Relaxed structures from a DFT study of interstitial Ru in HfSiO4 (I41/amd)

They can include metastable forms and reference structures, such as a clean host or a free molecule. Learned potentials proposed many of the starting structures, and made any amorphous part.

A periodic cell (Hf42O168RuSi42, charge -2), relaxed in r2SCAN:
253
Lattice="-13.1625 0 5.9708 -6.5812 -13.1625 0 3.2906 3.2906 14.927" pbc="T T T"
O -4.503 -8.215 0.308
Si -3.294 -4.938 0.749
O -6.947 -12.754 1.075
O -6.613 -10.275 1.176
O -9.859 -12.735 1.812
O -3.293 -6.151 1.829
O -3.296 -3.721 1.829
Si -6.581 -4.935 2.237
Hf -3.291 -1.641 2.235
Si -6.374 -11.47 2.319
O -7.801 -8.193 2.658
O -5.369 -8.212 2.679
O -1.23 -1.672 2.656
O -5.366 -1.64 2.653
O -11.916 -11.52 3.313
O -7.723 -11.542 3.339
O -7.798 -4.928 3.316
O -5.365 -4.92 3.317
O -5.42 -10.941 3.604
Hf -9.814 -11.52 3.724
Hf -9.867 -4.931 3.729
Hf -3.295 -4.943 3.728
Si -6.581 -1.636 3.732
Si -6.597 -8.198 3.75
O -9.836 -2.861 4.118
O -3.295 -2.866 4.148
O -3.286 -0.433 4.138
O -9.854 -9.439 4.151
O -9.875 -7.006 4.155
O -3.293 -7.002 4.158
O -13.18 -9.445 4.803
O -13.16 -7.015 4.807
O -6.568 -6.957 4.807
O -6.579 -2.854 4.808
O -6.587 -0.426 4.817
O 0.041 -0.425 4.8
O -6.745 -9.33 4.912
Hf -13.224 -11.52 5.232
Hf -6.588 -11.449 5.242
Si -9.88 -8.225 5.232
Hf -13.169 -4.954 5.227
Hf -6.578 -4.917 5.228
Si -9.863 -1.657 5.221
Si -3.293 -1.645 5.22
O -15.314 -11.544 5.618
O -11.122 -11.52 5.643
O -8.683 -11.513 5.64
O -11.087 -4.934 5.644
O -8.655 -4.94 5.638
O -4.507 -4.929 5.64
O -2.073 -4.939 5.641
O -15.232 -8.199 6.301
O -11.107 -8.242 6.299
O -8.69 -8.185 6.34
O -4.513 -8.242 6.295
O -11.082 -1.835 6.282
O -8.642 -1.669 6.298
O -4.507 -1.644 6.302
O -2.078 -1.639 6.302
Si -16.664 -11.472 6.638
Si -9.905 -11.519 6.712
Hf -13.174 -8.239 6.717
Hf -6.603 -8.203 6.73
Si -9.868 -4.951 6.722
Si -3.29 -4.938 6.718
Hf -13.224 -1.695 6.664
Hf -6.582 -1.634 6.721
O -13.196 -10.304 7.126
O -13.155 -6.176 7.137
O -6.583 -6.136 7.136
O -13.208 -3.768 7.102
O -6.571 -3.711 7.134
O -6.596 0.426 7.146
O -6.598 -10.287 7.156
O -0.028 0.42 7.151
Ru -11.522 0.174 7.463
O -16.426 -10.278 7.781
O -9.883 -10.304 7.799
O -9.889 -6.171 7.799
O -3.296 -6.155 7.796
O -9.824 -3.766 7.829
O -3.286 -3.721 7.796
O -3.299 0.428 7.798
O -9.514 0.41 7.879
Si -13.194 -11.512 8.219
Hf -16.457 -8.256 8.216
Hf -9.881 -8.236 8.215
Hf -3.296 -8.24 8.202
Si -13.168 -4.953 8.21
Si -6.576 -4.924 8.216
Hf -3.28 -1.646 8.205
Si -0.014 1.643 8.214
Hf -9.813 -1.694 8.262
O -14.374 -8.214 8.621
O -11.947 -8.238 8.63
O -7.806 -8.216 8.637
O -5.369 -8.218 8.622
O -11.951 -1.834 8.647
O -7.749 -1.689 8.635
O -5.334 -1.644 8.632
O -1.214 -1.646 8.62
O -14.362 -11.465 9.34
O -11.949 -11.514 9.275
O -14.38 -4.944 9.295
O -11.949 -4.934 9.289
O -7.787 -4.943 9.301
O -5.357 -4.928 9.29
O -1.227 1.647 9.298
O 1.209 1.637 9.285
Hf -16.533 -11.541 9.627
Si -13.166 -8.223 9.706
Si -6.581 -8.224 9.706
Hf -9.866 -4.954 9.705
Hf -3.285 -4.948 9.707
Si -13.172 -1.658 9.704
Si -6.545 -1.654 9.714
Si 0.001 -1.637 9.697
Hf -3.307 1.642 9.703
O -16.39 -9.437 10.115
O -9.869 -9.449 10.122
O -9.872 -7.018 10.122
O -3.296 -7.024 10.107
O -3.277 -2.868 10.119
O -9.891 -0.46 10.145
O -3.285 -0.433 10.116
O -9.833 -2.895 10.154
O -13.154 -9.427 10.797
O -6.583 -9.446 10.775
O -13.162 -7.003 10.783
O -6.573 -7.007 10.784
O -13.199 -2.86 10.808
O -6.557 -2.867 10.795
O -6.568 -0.435 10.787
O -0.003 -0.421 10.773
Hf -13.191 -11.511 11.185
Si -3.299 -8.252 11.186
Si -16.446 -8.233 11.194
Si -9.864 -8.234 11.202
Hf -13.166 -4.929 11.2
Hf -6.577 -4.94 11.201
Si -9.869 -1.665 11.219
Si -3.286 -1.649 11.195
Hf -0.012 1.653 11.189
O -15.234 -11.543 11.621
O -8.652 -4.952 11.614
O -2.068 -4.955 11.616
O -11.09 -4.94 11.612
O -4.502 -4.931 11.596
O -4.518 1.641 11.602
O -2.086 1.644 11.611
O 2.063 1.638 11.591
O -17.689 -11.595 11.673
O -15.237 -8.217 12.286
O -11.084 -8.226 12.275
O -8.649 -8.23 12.281
O -4.512 -8.248 12.256
O -11.082 -1.679 12.298
O -8.648 -1.654 12.293
O -4.503 -1.648 12.273
O -2.072 -1.64 12.274
Hf -13.159 -8.226 12.689
Hf -6.553 -8.218 12.7
Si -9.87 -4.944 12.688
Si -3.294 -4.946 12.691
Hf -13.16 -1.631 12.679
Hf -6.574 -1.641 12.694
Hf -0.003 -1.635 12.682
Si -9.866 1.615 12.689
Si -3.307 1.64 12.685
O -13.165 -10.298 13.104
O -6.597 -10.302 13.098
O -13.164 -6.149 13.101
O -6.587 -6.136 13.093
O -13.163 -3.715 13.105
O -6.578 -3.714 13.106
O -6.582 0.423 13.108
O -0.027 0.432 13.087
O -16.449 -10.317 13.761
O -9.886 -10.304 13.764
O -9.874 -6.159 13.768
O -3.353 -6.146 13.771
O -9.862 -3.729 13.768
O -3.287 -3.712 13.754
O -9.846 0.412 13.792
O -3.303 0.425 13.765
Hf -9.86 -8.231 14.183
Si -13.162 -4.932 14.18
Si -6.576 -4.93 14.184
Hf -9.866 -1.655 14.195
Hf -3.287 -1.653 14.184
Si -6.584 1.645 14.178
Si -0.039 1.642 14.171
Hf -3.211 -8.252 14.258
O -5.384 -8.173 14.544
O -14.379 -8.231 14.59
O -11.942 -8.223 14.583
O -7.798 -8.222 14.611
O -7.791 -1.652 14.6
O -11.941 -1.643 14.598
O -5.362 -1.647 14.595
O -1.221 -1.627 14.597
O -11.939 -4.928 15.249
O 1.165 1.601 15.25
O -14.38 -4.933 15.255
O -7.794 -4.94 15.261
O -5.369 -4.915 15.268
O -7.798 1.648 15.258
O -5.367 1.642 15.257
O -1.249 1.649 15.252
Si -13.157 -8.229 15.664
Si -6.552 -8.219 15.667
Hf -3.286 -4.964 15.67
Hf -9.861 -4.94 15.671
Si -6.576 -1.645 15.677
Hf -9.875 1.636 15.66
Hf -3.304 1.647 15.675
O -16.481 -9.456 16.055
O -9.868 -9.441 16.083
O -9.863 -7.009 16.088
O -9.853 -2.865 16.083
O -3.286 -2.857 16.083
O -9.876 -0.439 16.094
O -3.296 -0.425 16.088
O -13.14 -9.451 16.728
O -13.152 -6.997 16.724
O -13.164 -2.85 16.747
O -6.58 -0.425 16.748
O -6.549 -7.009 16.759
O -6.579 -2.858 16.76
Si -9.842 -8.227 17.171
Hf -13.142 -4.916 17.154
Hf -6.568 -4.938 17.171
Si -9.868 -1.655 17.17
Hf -6.586 1.66 17.169
O -11.053 -4.892 17.543
O -8.637 -4.945 17.585
O -8.662 1.614 17.556
O -4.506 1.659 17.579
O -15.221 -8.298 18.176
O -11.064 -8.223 18.242
O -11.091 -1.663 18.239
O -8.652 -1.652 18.249
Hf -13.16 -8.16 18.638
Si -9.877 1.626 18.633
Si -9.864 -4.938 18.652
O -12.997 -6.043 18.97
O -13.179 -3.674 19.077
O -6.626 2.866 19.082
O -9.912 0.397 19.7
O -9.855 2.831 19.707
Si -13.146 -4.913 20.135
O -14.325 -7.652 20.278
O -11.955 -1.65 20.558

A periodic cell (Hf42O168RuSi42, charge -4), relaxed in r2SCAN:
253
Lattice="-13.1625 0 5.9708 -6.5812 -13.1625 0 3.2906 3.2906 14.927" pbc="T T T"
O -4.5 -8.215 0.366
Si -3.287 -4.942 0.756
O -6.594 -12.747 1.17
O -6.589 -10.31 1.165
O -9.876 -12.748 1.824
O -3.299 -6.157 1.837
O -3.304 -3.726 1.835
Si -6.581 -11.526 2.244
Si -6.591 -4.955 2.247
Hf -3.271 -1.661 2.249
O -1.197 -1.668 2.644
O -5.377 -8.257 2.661
O -7.812 -8.242 2.653
O -5.351 -1.684 2.668
O -11.94 -11.56 3.332
O -7.805 -11.514 3.31
O -5.378 -4.952 3.324
O -7.809 -4.945 3.319
Hf -9.869 -11.522 3.734
Si -6.596 -8.253 3.737
Hf -3.302 -4.958 3.733
Hf -9.89 -4.905 3.719
Si -6.578 -1.667 3.732
O -9.864 -9.446 4.145
O -9.872 -7.004 4.138
O -3.328 -7.042 4.12
O -9.859 -2.862 4.148
O -3.272 -0.441 4.142
O -3.265 -2.872 4.156
O 0.025 -0.395 4.735
O -13.162 -9.463 4.845
O -6.589 -9.462 4.822
O -13.177 -7.038 4.805
O -6.592 -7.025 4.805
O -6.594 -2.881 4.812
O -6.578 -0.449 4.808
Hf -6.587 -11.575 5.24
Hf -13.178 -11.533 5.229
Si -9.865 -8.222 5.214
Hf -13.182 -4.959 5.206
Hf -6.596 -4.956 5.229
Si -3.258 -1.651 5.239
Si -9.861 -1.641 5.205
O -2.182 -5.088 5.546
O -11.095 -11.528 5.642
O -8.673 -11.509 5.619
O -11.098 -4.947 5.636
O -8.665 -4.943 5.633
O -4.558 -4.93 5.649
O -17.686 -11.555 5.675
O -15.214 -11.566 5.68
O -11.08 -8.231 6.296
O -8.649 -8.227 6.299
O -4.505 -8.225 6.298
O -11.082 -1.636 6.28
O -8.649 -1.635 6.295
O -4.508 -1.648 6.283
O -2.065 -1.626 6.328
O -15.228 -8.225 6.37
Si -16.45 -11.529 6.72
Si -9.873 -11.528 6.713
Hf -6.56 -8.255 6.723
Hf -13.165 -8.239 6.725
Si -3.314 -4.952 6.707
Si -9.881 -4.945 6.71
Hf -13.16 -1.666 6.718
Hf -6.56 -1.662 6.72
O -13.15 -10.316 7.143
O -13.159 -6.168 7.12
O -6.59 -6.168 7.132
O -13.155 -3.734 7.117
O -6.596 -3.735 7.137
O -6.557 0.41 7.134
O -0.066 0.437 7.058
O -6.577 -10.308 7.154
O -16.45 -10.312 7.803
O -9.857 -10.309 7.789
O -9.863 -6.165 7.782
O -3.332 -6.156 7.796
O -9.868 -3.723 7.777
O -3.32 -3.722 7.77
O -9.871 0.422 7.803
O -3.297 0.427 7.799
Si -13.15 -11.536 8.213
Hf -16.453 -8.235 8.219
Hf -9.859 -8.234 8.196
Hf -3.221 -8.19 8.236
Si -6.578 -4.953 8.217
Si -13.158 -4.949 8.2
Hf -3.233 -1.665 8.209
Hf -9.866 -1.649 8.189
Si 0.004 1.589 8.189
O -14.37 -8.247 8.633
O -11.934 -8.247 8.611
O -7.782 -8.247 8.619
O -5.345 -8.237 8.626
O -11.932 -1.652 8.59
O -5.354 -1.662 8.613
O -7.785 -1.643 8.614
O -1.228 -1.639 8.672
O -11.925 -4.96 9.245
O -18.518 -11.509 9.278
O -14.372 -11.54 9.28
O -11.931 -11.528 9.287
O -7.806 -4.955 9.28
O -5.369 -4.95 9.301
O -14.392 -4.949 9.255
O -1.201 1.588 9.291
O 1.23 1.624 9.268
Hf -16.452 -11.522 9.694
Si -6.562 -8.266 9.704
Si -13.147 -8.248 9.701
Hf -9.887 -4.943 9.706
Hf -3.239 -4.934 9.716
Si -6.565 -1.655 9.697
Si -13.133 -1.65 9.704
Hf -3.273 1.622 9.698
Si 0.002 -1.912 9.788
O -16.442 -9.456 10.123
O -9.845 -9.462 10.1
O -9.864 -7.03 10.09
O -3.302 -7.021 10.145
O -9.826 -2.861 10.084
O -3.314 -2.858 10.139
O -9.865 -0.429 10.087
O -3.312 -0.43 10.124
O -13.096 -2.882 10.732
O -13.141 -9.471 10.759
O -6.578 -9.49 10.774
O -13.155 -7.031 10.758
O -6.587 -7.041 10.78
O -6.595 -2.873 10.773
O 0.043 -0.533 10.807
O -6.556 -0.431 10.77
O -0.582 -2.836 11.069
Hf -13.152 -11.51 11.197
Si -16.45 -8.233 11.199
Si -9.858 -8.241 11.174
Si -3.299 -8.245 11.215
Hf -6.587 -4.956 11.192
Hf -13.222 -4.944 11.206
Si -9.851 -1.645 11.161
Si -3.307 -1.637 11.213
Hf 0.016 1.531 11.172
O -17.658 -11.502 11.609
O -15.229 -11.497 11.582
O -8.663 -4.989 11.584
O -2.106 -4.952 11.61
O -11.084 -4.896 11.584
O -4.54 -4.946 11.642
O -4.492 1.646 11.608
O -2.061 1.604 11.607
O 2.088 1.633 11.598
O -11.074 -8.244 12.237
O -11.053 -1.657 12.23
O -8.618 -1.575 12.219
O -15.229 -8.22 12.27
O -8.649 -8.24 12.255
O -4.543 -8.236 12.268
O -4.549 -1.671 12.27
O -2.179 -1.496 12.38
Si -16.431 -11.457 12.673
Hf -6.592 -8.256 12.685
Hf -13.14 -8.174 12.709
Si -9.88 -4.926 12.683
Si -3.297 -4.947 12.691
Hf -0.066 -1.689 12.698
Hf -6.579 -1.643 12.693
Si -3.276 1.628 12.687
O -13.646 -3.855 12.874
Hf -13.096 -1.831 12.859
O -13.092 -6.126 13.016
O -13.194 -10.299 13.063
O -6.573 -10.319 13.102
O -6.598 -6.164 13.107
O -6.606 -3.722 13.106
O -6.564 0.446 13.101
O 0.002 0.416 13.104
O -9.684 -3.673 13.692
O -9.823 -10.313 13.753
O -16.432 -10.247 13.754
O -9.881 -6.163 13.752
O -3.294 -6.163 13.781
O -3.289 -3.729 13.778
O -3.333 0.438 13.795
O -9.79 0.509 13.76
Hf -9.827 -1.55 14.11
Hf -9.902 -8.253 14.162
Hf -3.301 -8.251 14.193
Si -13.046 -4.876 14.199
Si -6.601 -4.942 14.186
Hf -3.304 -1.649 14.192
Si 0.003 1.631 14.179
Si -6.574 1.682 14.167
O -11.914 -8.402 14.527
O -11.899 -1.187 14.493
O -7.799 -8.256 14.586
O -5.37 -8.236 14.602
O -14.315 -8.051 14.587
O -1.229 -1.655 14.626
O -7.757 -1.571 14.562
O -5.352 -1.641 14.611
Ru -11.594 -3.271 14.923
O -14.437 -4.948 15.208
O -5.354 1.675 15.244
O -7.789 -4.96 15.29
O -5.365 -4.933 15.253
O -1.211 1.623 15.263
O 1.215 1.625 15.267
O -7.781 1.709 15.261
O -12.314 -6.181 15.403
Si -6.594 -8.238 15.672
Si -13.041 -7.825 15.666
Hf -9.938 -5.075 15.694
Hf -3.286 -4.95 15.678
Si -6.58 -1.595 15.679
Hf -9.865 1.65 15.667
Hf -3.284 1.624 15.669
O -9.849 -9.522 16.115
O -16.434 -9.443 16.084
O -9.841 -7.128 16.072
O -9.7 -2.879 16.109
O -3.299 -2.882 16.103
O -9.826 -0.41 16.1
O -3.294 -0.446 16.099
O -13.054 -9.288 16.704
O -6.598 -2.828 16.748
O -6.588 -7.024 16.756
O -6.577 -0.376 16.75
O -13.594 -7.026 17.038
Hf -13.146 -4.908 17.012
Hf -6.563 1.802 17.122
Si -9.869 -8.302 17.181
Hf -6.609 -4.928 17.151
Si -9.87 -1.654 17.155
O -11.091 -5.048 17.585
O -8.643 -4.997 17.623
O -4.5 1.634 17.575
O -8.64 1.685 17.583
O -11.094 -1.696 18.237
O -15.319 -8.354 18.335
O -11.079 -8.226 18.264
O -8.666 -1.621 18.265
Hf -13.212 -8.2 18.653
Si -9.884 -4.978 18.665
Si -9.863 1.637 18.656
O -6.572 2.862 19.046
O -13.115 -6.22 19.23
O -13.083 -3.722 19.155
O -9.867 0.411 19.723
O -9.911 2.83 19.762
Si -13.137 -4.948 20.185
O -11.935 -1.635 20.596

A periodic cell (Hf42O168RuSi42, charge -3, atomic moments summing to 0.8 μB), relaxed in r2SCAN:
253
Lattice="-13.1625 0 5.9708 -6.5812 -13.1625 0 3.2906 3.2906 14.927" pbc="T T T"
O -4.495 -8.207 0.308
Si -3.288 -4.941 0.75
O -6.975 -12.733 1.117
O -6.63 -10.255 1.2
O -9.864 -12.729 1.822
O -3.287 -6.153 1.832
O -3.291 -3.723 1.828
Si -6.573 -4.938 2.234
Hf -3.271 -1.638 2.226
Si -6.399 -11.453 2.334
O -7.797 -8.185 2.663
O -5.365 -8.205 2.683
O -1.234 -1.68 2.674
O -5.355 -1.642 2.653
O -11.918 -11.517 3.315
O -7.789 -4.938 3.312
O -5.359 -4.919 3.315
O -7.74 -11.531 3.358
O -5.439 -10.92 3.612
Hf -9.821 -11.521 3.727
Hf -9.86 -4.934 3.724
Hf -3.287 -4.942 3.726
Si -6.573 -1.634 3.728
Si -6.593 -8.193 3.754
O -9.865 -7.013 4.15
O -9.773 -2.871 4.076
O -3.287 -0.432 4.145
O -9.854 -9.443 4.154
O -3.287 -6.994 4.165
O -3.296 -2.87 4.152
O -13.179 -9.444 4.799
O -13.155 -7.014 4.806
O -6.56 -6.952 4.81
O -6.577 -2.853 4.803
O -6.578 -0.426 4.814
O 0.036 -0.42 4.808
O -6.753 -9.321 4.92
Hf -13.228 -11.52 5.235
Hf -6.589 -11.444 5.247
Si -9.877 -8.226 5.232
Hf -13.16 -4.945 5.231
Hf -6.576 -4.915 5.225
Si -9.883 -1.692 5.213
Si -3.293 -1.648 5.221
O -15.306 -11.562 5.617
O -11.123 -11.52 5.647
O -8.686 -11.512 5.648
O -11.076 -4.969 5.629
O -8.649 -4.941 5.638
O -4.504 -4.927 5.642
O -2.069 -4.937 5.643
O -11.081 -2.084 6.21
O -15.226 -8.198 6.297
O -11.106 -8.247 6.296
O -8.688 -8.185 6.342
O -4.51 -8.24 6.297
O -8.647 -1.654 6.284
O -4.51 -1.646 6.301
O -2.078 -1.641 6.303
Si -16.666 -11.497 6.639
Si -9.908 -11.52 6.716
Hf -13.172 -8.238 6.716
Hf -6.599 -8.199 6.73
Si -9.867 -4.958 6.718
Si -3.287 -4.939 6.718
Hf -13.176 -1.683 6.658
Hf -6.592 -1.628 6.721
O -13.197 -10.302 7.126
O -13.152 -6.185 7.143
O -6.58 -6.133 7.136
O -13.186 -3.779 7.1
O -6.569 -3.709 7.132
O -6.593 0.43 7.147
O -6.601 -10.285 7.16
O -0.033 0.42 7.156
Ru -11.54 0.198 7.499
O -16.422 -10.271 7.767
O -9.883 -10.304 7.801
O -9.889 -6.182 7.793
O -3.291 -6.156 7.796
O -9.805 -3.789 7.838
O -3.282 -3.723 7.797
O -3.3 0.425 7.799
O -9.507 0.443 7.91
Si -13.192 -11.508 8.221
Hf -16.454 -8.265 8.215
Hf -9.879 -8.235 8.215
Hf -3.29 -8.244 8.207
Si -13.16 -4.956 8.208
Si -6.572 -4.921 8.215
Hf -9.82 -1.693 8.209
Hf -3.28 -1.647 8.203
Si -0.016 1.643 8.216
O -14.37 -8.215 8.623
O -11.943 -8.242 8.632
O -7.801 -8.214 8.635
O -5.365 -8.216 8.623
O -7.74 -1.676 8.62
O -5.328 -1.645 8.634
O -1.213 -1.648 8.62
O -11.946 -1.811 8.654
O -14.353 -11.452 9.347
O -11.943 -11.513 9.272
O -14.373 -4.942 9.293
O -11.945 -4.941 9.294
O -7.779 -4.947 9.303
O -5.35 -4.926 9.286
O -1.23 1.647 9.299
O 1.209 1.638 9.281
Hf -16.541 -11.54 9.609
Si -13.163 -8.223 9.707
Si -6.577 -8.223 9.707
Hf -3.279 -4.954 9.712
Hf -9.863 -4.945 9.7
Si -13.17 -1.651 9.707
Si -6.548 -1.651 9.707
Si 0.003 -1.639 9.697
Hf -3.308 1.64 9.703
O -16.392 -9.428 10.112
O -9.864 -9.45 10.125
O -9.865 -7.019 10.121
O -3.28 -7.028 10.108
O -3.27 -2.872 10.119
O -9.893 -0.455 10.145
O -3.28 -0.436 10.116
O -9.844 -2.904 10.159
O -13.148 -9.425 10.801
O -6.586 -9.449 10.769
O -13.161 -7.003 10.783
O -6.573 -7.005 10.781
O -13.19 -2.857 10.811
O -6.559 -2.867 10.789
O -6.566 -0.434 10.785
O -0.002 -0.423 10.775
Hf -13.196 -11.509 11.185
Si -3.291 -8.256 11.194
Si -16.445 -8.23 11.193
Si -9.856 -8.232 11.204
Hf -13.162 -4.927 11.196
Hf -6.571 -4.941 11.201
Si -9.871 -1.664 11.207
Si -3.281 -1.653 11.194
Hf -0.01 1.652 11.19
O -15.223 -11.539 11.639
O -8.648 -4.955 11.614
O -2.061 -4.964 11.617
O -11.089 -4.947 11.616
O -4.494 -4.942 11.599
O -4.517 1.639 11.601
O -2.086 1.638 11.61
O 2.062 1.635 11.574
O -17.695 -11.591 11.68
O -4.521 -8.249 12.234
O -15.235 -8.218 12.287
O -11.078 -8.224 12.276
O -8.642 -8.229 12.284
O -11.082 -1.674 12.298
O -8.649 -1.654 12.286
O -4.5 -1.651 12.27
O -2.067 -1.642 12.275
Hf -13.156 -8.228 12.689
Hf -6.532 -8.221 12.705
Si -3.286 -4.962 12.697
Si -9.867 -4.946 12.687
Hf -13.158 -1.629 12.677
Hf -6.575 -1.643 12.686
Hf 0.005 -1.636 12.687
Si -9.866 1.616 12.688
Si -3.306 1.637 12.685
O -13.156 -10.299 13.106
O -6.599 -10.305 13.09
O -13.161 -6.15 13.1
O -6.581 -6.137 13.093
O -13.16 -3.716 13.105
O -6.574 -3.715 13.102
O -6.577 0.42 13.109
O -0.015 0.431 13.091
O -3.283 -3.717 13.749
O -16.451 -10.316 13.762
O -9.885 -10.305 13.762
O -9.868 -6.159 13.769
O -3.339 -6.156 13.782
O -9.86 -3.731 13.767
O -9.848 0.413 13.793
O -3.304 0.42 13.763
Hf -9.848 -8.232 14.185
Si -13.158 -4.933 14.178
Si -6.571 -4.931 14.183
Hf -9.864 -1.653 14.184
Hf -3.282 -1.659 14.182
Si -6.58 1.643 14.179
Si -0.027 1.645 14.174
Hf -3.151 -8.29 14.317
O -5.372 -8.183 14.543
O -14.371 -8.233 14.589
O -11.934 -8.222 14.582
O -7.791 -8.221 14.614
O -7.789 -1.661 14.592
O -5.357 -1.656 14.589
O -11.94 -1.645 14.598
O -1.216 -1.63 14.599
O -11.935 -4.93 15.249
O -1.249 1.645 15.245
O -14.375 -4.935 15.255
O -7.79 -4.94 15.26
O -5.365 -4.911 15.268
O -7.796 1.646 15.255
O -5.361 1.639 15.255
O 1.164 1.626 15.261
Si -13.149 -8.233 15.665
Si -6.539 -8.221 15.666
Hf -3.279 -4.967 15.667
Hf -9.856 -4.941 15.671
Si -6.573 -1.653 15.669
Hf -9.873 1.636 15.66
Hf -3.296 1.647 15.676
O -16.468 -9.457 16.055
O -9.861 -9.44 16.081
O -9.861 -7.008 16.089
O -9.847 -2.867 16.078
O -3.278 -2.858 16.079
O -9.874 -0.443 16.088
O -3.292 -0.425 16.088
O -13.132 -9.455 16.728
O -13.146 -7.002 16.725
O -13.163 -2.853 16.746
O -6.579 -0.431 16.731
O -6.54 -7.008 16.757
O -6.576 -2.863 16.755
Si -9.84 -8.227 17.17
Hf -13.137 -4.92 17.159
Hf -6.558 -4.943 17.172
Si -9.865 -1.657 17.166
Hf -6.58 1.652 17.171
O -11.047 -4.888 17.54
O -8.631 -4.945 17.586
O -8.664 1.603 17.556
O -4.493 1.67 17.569
O -15.211 -8.308 18.182
O -11.063 -8.228 18.241
O -11.09 -1.676 18.232
O -8.646 -1.653 18.241
Hf -13.159 -8.172 18.65
Si -9.888 1.617 18.629
Si -9.859 -4.936 18.651
O -12.977 -6.045 18.966
O -13.176 -3.676 19.075
O -6.645 2.843 19.075
O -9.939 0.377 19.676
O -9.885 2.824 19.694
Si -13.14 -4.917 20.133
O -14.302 -7.615 20.283
O -11.95 -1.658 20.559
